Relaxed structures: ScInAl2O6

In ScInAl2O6, every Sc atom was replaced by Ga or Lu. Each began in the structure of ScInAl2O6, and the atoms and the lattice relaxed within its symmetry.

ScInAl2O6 (P-3m1), relaxed in HSE06 (our DFT code):
{"group": "P-3m1", "cell": {"a": 3.235, "c": 11.662}, "sites": [["Al", "2d", "1/3", "2/3", 0.2549], ["In", "1a", 0, 0, 0], ["O", "2c", 0, 0, 0.2554], ["O", "2d", "1/3", "2/3", 0.0935], ["O", "2d", "1/3", "2/3", 0.4141], ["Sc", "1b", 0, 0, 0.5]]}

ScInAl2O6 (P-3m1), relaxed in LDA (Quantum ESPRESSO):
{"group": "P-3m1", "cell": {"a": 3.21, "c": 11.574}, "sites": [["Al", "2d", "1/3", "2/3", 0.2555], ["In", "1a", 0, 0, 0], ["O", "2c", 0, 0, 0.2561], ["O", "2d", "1/3", "2/3", 0.0937], ["O", "2d", "1/3", "2/3", 0.4149], ["Sc", "1b", 0, 0, 0.5]]}

ScInAl2O6 (P-3m1), relaxed in r2SCAN+rVV10 (our DFT code):
{"group": "P-3m1", "cell": {"a": 3.23, "c": 11.665}, "sites": [["Al", "2d", "1/3", "2/3", 0.255], ["In", "1a", 0, 0, 0], ["O", "2c", 0, 0, 0.2554], ["O", "2d", "1/3", "2/3", 0.0939], ["O", "2d", "1/3", "2/3", 0.4139], ["Sc", "1b", 0, 0, 0.5]]}

ScInAl2O6 (P-3m1), relaxed in mBEEF (VASP):
{"group": "P-3m1", "cell": {"a": 3.247, "c": 11.7}, "sites": [["Al", "2d", "1/3", "2/3", 0.2546], ["In", "1a", 0, 0, 0], ["O", "2c", 0, 0, 0.255], ["O", "2d", "1/3", "2/3", 0.0939], ["O", "2d", "1/3", "2/3", 0.413], ["Sc", "1b", 0, 0, 0.5]]}

ScInAl2O6 (P-3m1), relaxed in HISS (our DFT code):
{"group": "P-3m1", "cell": {"a": 3.223, "c": 11.607}, "sites": [["Al", "2d", "1/3", "2/3", 0.2543], ["In", "1a", 0, 0, 0], ["O", "2c", 0, 0, 0.2547], ["O", "2d", "1/3", "2/3", 0.0928], ["O", "2d", "1/3", "2/3", 0.4138], ["Sc", "1b", 0, 0, 0.5]]}

GaInAl2O6 (P-3m1), relaxed in HSE06 (our DFT code):
{"group": "P-3m1", "cell": {"a": 3.152, "c": 11.79}, "sites": [["Al", "2d", "1/3", "2/3", 0.2575], ["Ga", "1b", 0, 0, 0.5], ["In", "1a", 0, 0, 0], ["O", "2c", 0, 0, 0.2573], ["O", "2d", "1/3", "2/3", 0.096], ["O", "2d", "1/3", "2/3", 0.4191]]}

GaInAl2O6 (P-3m1), relaxed in r2SCAN (our DFT code):
{"group": "P-3m1", "cell": {"a": 3.154, "c": 11.821}, "sites": [["Al", "2d", "1/3", "2/3", 0.2576], ["Ga", "1b", 0, 0, 0.5], ["In", "1a", 0, 0, 0], ["O", "2c", 0, 0, 0.2574], ["O", "2d", "1/3", "2/3", 0.0965], ["O", "2d", "1/3", "2/3", 0.4189]]}

GaInAl2O6 (P-3m1), relaxed in LDA (Quantum ESPRESSO):
{"group": "P-3m1", "cell": {"a": 3.135, "c": 11.717}, "sites": [["Al", "2d", "1/3", "2/3", 0.2573], ["Ga", "1b", 0, 0, 0.5], ["In", "1a", 0, 0, 0], ["O", "2c", 0, 0, 0.2571], ["O", "2d", "1/3", "2/3", 0.096], ["O", "2d", "1/3", "2/3", 0.419]]}

GaInAl2O6 (P-3m1), relaxed in r2SCAN+rVV10 (our DFT code):
{"group": "P-3m1", "cell": {"a": 3.147, "c": 11.796}, "sites": [["Al", "2d", "1/3", "2/3", 0.2576], ["Ga", "1b", 0, 0, 0.5], ["In", "1a", 0, 0, 0], ["O", "2c", 0, 0, 0.2574], ["O", "2d", "1/3", "2/3", 0.0966], ["O", "2d", "1/3", "2/3", 0.4189]]}

GaInAl2O6 (P-3m1), relaxed in mBEEF (VASP):
{"group": "P-3m1", "cell": {"a": 3.152, "c": 11.865}, "sites": [["Al", "2d", "1/3", "2/3", 0.2577], ["Ga", "1b", 0, 0, 0.5], ["In", "1a", 0, 0, 0], ["O", "2c", 0, 0, 0.2575], ["O", "2d", "1/3", "2/3", 0.0969], ["O", "2d", "1/3", "2/3", 0.4187]]}

GaInAl2O6 (P-3m1), relaxed in HISS (our DFT code):
{"group": "P-3m1", "cell": {"a": 3.136, "c": 11.728}, "sites": [["Al", "2d", "1/3", "2/3", 0.2574], ["Ga", "1b", 0, 0, 0.5], ["In", "1a", 0, 0, 0], ["O", "2c", 0, 0, 0.2572], ["O", "2d", "1/3", "2/3", 0.0956], ["O", "2d", "1/3", "2/3", 0.4193]]}

LuInAl2O6 (P-3m1), relaxed in PBEsol (our DFT code):
{"group": "P-3m1", "cell": {"a": 3.307, "c": 11.701}, "sites": [["Al", "2d", "1/3", "2/3", 0.2506], ["In", "1a", 0, 0, 0], ["Lu", "1b", 0, 0, 0.5], ["O", "2c", 0, 0, 0.2515], ["O", "2d", "1/3", "2/3", 0.0907], ["O", "2d", "1/3", "2/3", 0.4082]]}

LuInAl2O6 (P-3m1), relaxed in r2SCAN (our DFT code):
{"group": "P-3m1", "cell": {"a": 3.307, "c": 11.698}, "sites": [["Al", "2d", "1/3", "2/3", 0.25], ["In", "1a", 0, 0, 0], ["Lu", "1b", 0, 0, 0.5], ["O", "2c", 0, 0, 0.2507], ["O", "2d", "1/3", "2/3", 0.0906], ["O", "2d", "1/3", "2/3", 0.4074]]}

LuInAl2O6 (P-3m1), relaxed in r2SCAN+rVV10 (our DFT code):
{"group": "P-3m1", "cell": {"a": 3.299, "c": 11.677}, "sites": [["Al", "2d", "1/3", "2/3", 0.25], ["In", "1a", 0, 0, 0], ["Lu", "1b", 0, 0, 0.5], ["O", "2c", 0, 0, 0.2507], ["O", "2d", "1/3", "2/3", 0.0906], ["O", "2d", "1/3", "2/3", 0.4074]]}

LuInAl2O6 (P-3m1), relaxed in mBEEF (VASP):
{"group": "P-3m1", "cell": {"a": 3.317, "c": 11.675}, "sites": [["Al", "2d", "1/3", "2/3", 0.2498], ["In", "1a", 0, 0, 0], ["Lu", "1b", 0, 0, 0.5], ["O", "2c", 0, 0, 0.2505], ["O", "2d", "1/3", "2/3", 0.0907], ["O", "2d", "1/3", "2/3", 0.407]]}

LuInAl2O6 (P-3m1), relaxed in HISS (our DFT code):
{"group": "P-3m1", "cell": {"a": 3.297, "c": 11.617}, "sites": [["Al", "2d", "1/3", "2/3", 0.249], ["In", "1a", 0, 0, 0], ["Lu", "1b", 0, 0, 0.5], ["O", "2c", 0, 0, 0.2496], ["O", "2d", "1/3", "2/3", 0.0894], ["O", "2d", "1/3", "2/3", 0.4068]]}

GaInAl2O6 (P-3m1), held on the lattice of ScInAl2O6, relaxed in HSE06 (our DFT code):
{"group": "P-3m1", "cell": {"a": 3.235, "c": 11.662}, "sites": [["Al", "2d", "1/3", "2/3", 0.2571], ["Ga", "1b", 0, 0, 0.5], ["In", "1a", 0, 0, 0], ["O", "2c", 0, 0, 0.257], ["O", "2d", "1/3", "2/3", 0.0944], ["O", "2d", "1/3", "2/3", 0.4199]]}

GaInAl2O6 (P-3m1), held on the lattice of ScInAl2O6, relaxed in PBEsol (our DFT code):
{"group": "P-3m1", "cell": {"a": 3.238, "c": 11.682}, "sites": [["Al", "2d", "1/3", "2/3", 0.2573], ["Ga", "1b", 0, 0, 0.5], ["In", "1a", 0, 0, 0], ["O", "2c", 0, 0, 0.2571], ["O", "2d", "1/3", "2/3", 0.0948], ["O", "2d", "1/3", "2/3", 0.4199]]}

GaInAl2O6 (P-3m1), held on the lattice of ScInAl2O6, relaxed in r2SCAN (our DFT code):
{"group": "P-3m1", "cell": {"a": 3.237, "c": 11.688}, "sites": [["Al", "2d", "1/3", "2/3", 0.2572], ["Ga", "1b", 0, 0, 0.5], ["In", "1a", 0, 0, 0], ["O", "2c", 0, 0, 0.257], ["O", "2d", "1/3", "2/3", 0.0948], ["O", "2d", "1/3", "2/3", 0.4197]]}

GaInAl2O6 (P-3m1), held on the lattice of ScInAl2O6, relaxed in r2SCAN+rVV10 (our DFT code):
{"group": "P-3m1", "cell": {"a": 3.23, "c": 11.665}, "sites": [["Al", "2d", "1/3", "2/3", 0.2572], ["Ga", "1b", 0, 0, 0.5], ["In", "1a", 0, 0, 0], ["O", "2c", 0, 0, 0.257], ["O", "2d", "1/3", "2/3", 0.0949], ["O", "2d", "1/3", "2/3", 0.4198]]}

GaInAl2O6 (P-3m1), held on the lattice of ScInAl2O6, relaxed in mBEEF (VASP):
{"group": "P-3m1", "cell": {"a": 3.247, "c": 11.699}, "sites": [["Al", "2d", "1/3", "2/3", 0.2572], ["Ga", "1b", 0, 0, 0.5], ["In", "1a", 0, 0, 0], ["O", "2c", 0, 0, 0.2571], ["O", "2d", "1/3", "2/3", 0.095], ["O", "2d", "1/3", "2/3", 0.4196]]}

GaInAl2O6 (P-3m1), held on the lattice of ScInAl2O6, relaxed in HISS (our DFT code):
{"group": "P-3m1", "cell": {"a": 3.223, "c": 11.607}, "sites": [["Al", "2d", "1/3", "2/3", 0.257], ["Ga", "1b", 0, 0, 0.5], ["In", "1a", 0, 0, 0], ["O", "2c", 0, 0, 0.2569], ["O", "2d", "1/3", "2/3", 0.094], ["O", "2d", "1/3", "2/3", 0.4201]]}
